Relaxed structures: Ag5Al2

In Ag5Al2, one Al atom in 8 was replaced by Ga or In. All runs used one cell of 28 atoms, in which the atoms and the lattice relaxed.

Ag5Al2 (P-1), relaxed in r2SCAN:
{"group": "P-1", "cell": {"a": 4.935, "b": 6.834, "c": 7.408, "alpha": 94.24, "beta": 90.09, "gamma": 111.09}, "sites": [["Ag", "2i", 0.0428, 0.7306, 0.539], ["Ag", "2i", 0.1146, 0.5673, 0.1782], ["Ag", "2i", 0.1834, 0.0001, 0.2495], ["Ag", "2i", 0.3138, 0.2701, 0.9606], ["Ag", "2i", 0.4526, 0.5675, 0.678], ["Al", "2i", 0.2518, 0.8494, 0.8935], ["Al", "2i", 0.4028, 0.1514, 0.6058]]}

Ag5Al2 (P-1), relaxed in PBEsol:
{"group": "P-1", "cell": {"a": 4.896, "b": 6.777, "c": 7.347, "alpha": 85.77, "beta": 89.9, "gamma": 68.85}, "sites": [["Ag", "2i", 0.0432, 0.2708, 0.0392], ["Ag", "2i", 0.1151, 0.4311, 0.6787], ["Ag", "2i", 0.1834, 0.0001, 0.7501], ["Ag", "2i", 0.3132, 0.7297, 0.4608], ["Ag", "2i", 0.454, 0.431, 0.1788], ["Al", "2i", 0.247, 0.155, 0.3946], ["Al", "2i", 0.4016, 0.8459, 0.1056]]}

Ag5Al2 (P-1), relaxed in HSE06:
{"group": "P-1", "cell": {"a": 4.963, "b": 6.876, "c": 7.455, "alpha": 94.41, "beta": 90.08, "gamma": 111.02}, "sites": [["Ag", "2i", 0.0437, 0.731, 0.5391], ["Ag", "2i", 0.1134, 0.5672, 0.1784], ["Ag", "2i", 0.1833, 0.0001, 0.2493], ["Ag", "2i", 0.3146, 0.2697, 0.9603], ["Ag", "2i", 0.4538, 0.5677, 0.6782], ["Al", "2i", 0.2513, 0.8489, 0.8937], ["Al", "2i", 0.4027, 0.1519, 0.6052]]}

Ga substituting for Al in Ag5Al2 (P-1), 1 in 8, relaxed in r2SCAN:
28
Lattice="6.3719 -2.4675 -0.0227 -0.558 4.9499 7.3842 -0.5681 -4.9456 7.3804" pbc="T T T"
Ag 4.622 -1.607 0.272
Ag 6.226 -3.404 1.827
Ag 2.579 -1.634 2.363
Al 5.184 -0.843 2.89
Ag 1.46 0.87 3.398
Ag 4.351 -3.343 3.961
Al 0.62 -1.618 4.475
Ag 3.232 -0.831 4.994
Ag 5.948 -1.556 5.512
Ag 2.297 -3.298 6.049
Ag 2.297 1.646 6.053
Al 4.911 -4.092 6.583
Al 4.912 0.852 6.578
Ag 1.182 -0.858 7.087
Ag 1.179 4.064 7.084
Ag 4.062 -1.587 7.653
Ga 0.331 -3.307 8.165
Al 0.338 1.626 8.163
Ag 2.968 -4.114 8.676
Ag 2.95 0.837 8.683
Ag -0.705 -0.868 9.243
Ag 2.02 -1.631 9.759
Al 4.619 -0.848 10.279
Ag 0.906 0.892 10.781
Ag 3.774 -3.349 11.347
Al 0.061 -1.616 11.846
Ag 2.672 -0.821 12.384
Ag 5.384 -1.569 12.882

Ga substituting for Al in Ag5Al2 (P-1), 1 in 8, relaxed in PBEsol:
28
Lattice="6.3153 -2.4482 -0.0189 -0.547 4.9162 7.3295 -0.5547 -4.8962 7.3152" pbc="T T T"
Ag 4.572 -1.589 0.275
Ag 6.174 -3.372 1.811
Ag 2.547 -1.618 2.342
Al 5.12 -0.845 2.873
Ag 1.452 0.866 3.374
Ag 4.314 -3.31 3.93
Al 0.643 -1.589 4.433
Ag 3.221 -0.82 4.959
Ag 5.901 -1.541 5.476
Ag 2.273 -3.269 5.994
Ag 2.274 1.635 6.002
Al 4.851 -4.038 6.536
Al 4.852 0.866 6.535
Ag 1.188 -0.849 7.028
Ag 1.183 4.036 7.031
Ag 4.025 -1.564 7.595
Ga 0.359 -3.288 8.09
Al 0.366 1.607 8.094
Ag 2.955 -4.067 8.614
Ag 2.941 0.842 8.625
Ag -0.689 -0.854 9.159
Ag 1.998 -1.607 9.674
Al 4.566 -0.842 10.203
Ag 0.909 0.892 10.698
Ag 3.751 -3.306 11.252
Al 0.095 -1.578 11.745
Ag 2.671 -0.803 12.288
Ag 5.348 -1.541 12.789

Ga substituting for Al in Ag5Al2 (P-1), 1 in 8, relaxed in HSE06:
28
Lattice="6.4168 -2.4861 -0.0327 -0.5756 4.9815 7.4335 -0.5785 -4.9702 7.4254" pbc="T T T"
Ag 6.27 -3.424 1.825
Ag 2.593 -1.639 2.373
Al 5.212 -0.851 2.905
Ag 1.461 0.878 3.42
Ag 4.381 -3.366 3.978
Al 0.623 -1.626 4.498
Ag 3.249 -0.842 5.021
Ag 5.981 -1.568 5.542
Ag 2.306 -3.323 6.081
Ag 2.305 1.649 6.087
Al 4.933 -4.112 6.615
Al 4.933 0.858 6.614
Ag 1.181 -0.868 7.125
Ag 1.175 4.081 7.125
Ag 4.075 -6.582 7.694
Ag 4.082 -1.588 7.698
Ga 0.328 -3.327 8.212
Al 0.332 1.636 8.213
Ag 2.979 -4.129 8.728
Ag 2.957 0.849 8.737
Ag -0.722 -0.868 9.297
Ag 2.019 -1.633 9.816
Al 4.634 -0.853 10.34
Ag 0.892 0.904 10.848
Ag 3.79 -3.368 11.411
Al 0.05 -1.619 11.916
Ag 2.674 -0.827 12.457
Ag 5.403 -1.578 12.959

In substituting for Al in Ag5Al2 (P-1), 1 in 8, relaxed in r2SCAN:
28
Lattice="6.4049 -2.4806 -0.0244 -0.5638 4.9738 7.4325 -0.5644 -4.95 7.4166" pbc="T T T"
Ag 4.598 -1.632 0.253
Ag 6.253 -3.441 1.84
Ag 2.582 -1.622 2.374
Al 5.182 -0.858 2.944
Ag 1.474 0.851 3.478
Ag 4.377 -3.348 3.974
Al 0.619 -1.627 4.511
Ag 3.25 -0.842 5.024
Ag 5.966 -1.544 5.56
Ag 2.325 -3.313 6.066
Ag 2.319 1.645 6.085
Al 4.916 -4.061 6.582
Al 4.931 0.866 6.617
Ag 1.201 -0.814 7.11
Ag 1.187 4.035 7.101
Ag 4.067 -1.568 7.7
In 0.34 -3.329 8.215
Al 0.34 1.641 8.216
Ag 3.056 -4.129 8.727
Ag 2.958 0.86 8.743
Ag -0.694 -0.793 9.302
Ag 2.051 -1.612 9.833
Al 4.646 -0.833 10.338
Ag 0.927 0.921 10.851
Ag 3.8 -3.36 11.403
Al 0.072 -1.614 11.892
Ag 2.694 -0.814 12.448
Ag 5.406 -1.589 12.917

In substituting for Al in Ag5Al2 (P-1), 1 in 8, relaxed in PBEsol:
28
Lattice="6.3419 -2.4556 -0.016 -0.5448 4.9341 7.3613 -0.556 -4.9169 7.3491" pbc="T T T"
Ag 4.549 -1.62 0.258
Ag 6.195 -3.407 1.834
Ag 2.553 -1.61 2.351
Al 5.116 -0.858 2.923
Ag 1.477 0.848 3.441
Ag 4.33 -3.322 3.945
Al 0.641 -1.603 4.464
Ag 3.234 -0.833 4.989
Ag 5.919 -1.536 5.511
Ag 2.293 -3.286 6.008
Ag 2.293 1.635 6.027
Al 4.851 -4.02 6.537
Al 4.871 0.869 6.567
Ag 1.192 4.013 7.041
Ag 1.204 -0.811 7.051
Ag 4.034 -1.562 7.631
In 0.346 -3.31 8.136
Al 0.374 1.618 8.132
Ag 3.033 -4.098 8.657
Ag 2.955 0.85 8.669
Ag -0.68 -0.792 9.216
Ag 2.03 -1.603 9.736
Al 4.59 -0.836 10.252
Ag 0.939 0.911 10.746
Ag 3.768 -3.334 11.306
Al 0.104 -1.594 11.783
Ag 2.69 -0.811 12.341
Ag 5.37 -1.576 12.803

In substituting for Al in Ag5Al2 (P-1), 1 in 8, relaxed in HSE06:
28
Lattice="6.4483 -2.4971 -0.0338 -0.5786 5.0061 7.4818 -0.5763 -4.9761 7.462" pbc="T T T"
Ag 4.63 -1.637 0.249
Ag 6.295 -3.46 1.84
Ag 2.598 -1.627 2.384
Al 5.212 -0.862 2.957
Ag 1.477 0.859 3.498
Ag 4.405 -3.37 3.994
Al 0.62 -1.635 4.534
Ag 3.266 -0.853 5.051
Ag 6 -1.554 5.587
Ag 2.331 -3.338 6.102
Ag 2.328 1.65 6.12
Al 4.937 -4.081 6.617
Al 4.95 0.873 6.655
Ag 1.182 4.057 7.146
Ag 1.2 -0.824 7.151
Ag 4.088 -1.568 7.743
In 0.331 -3.346 8.263
Al 0.336 1.652 8.266
Ag 3.063 -4.144 8.779
Ag 2.966 0.873 8.797
Ag -0.71 -0.793 9.359
Ag 2.05 -1.615 9.887
Al 4.66 -0.835 10.402
Ag 0.917 0.934 10.918
Ag 3.815 -3.379 11.47
Al 0.062 -1.619 11.963
Ag 2.697 -0.821 12.521
Ag 5.427 -1.599 12.992
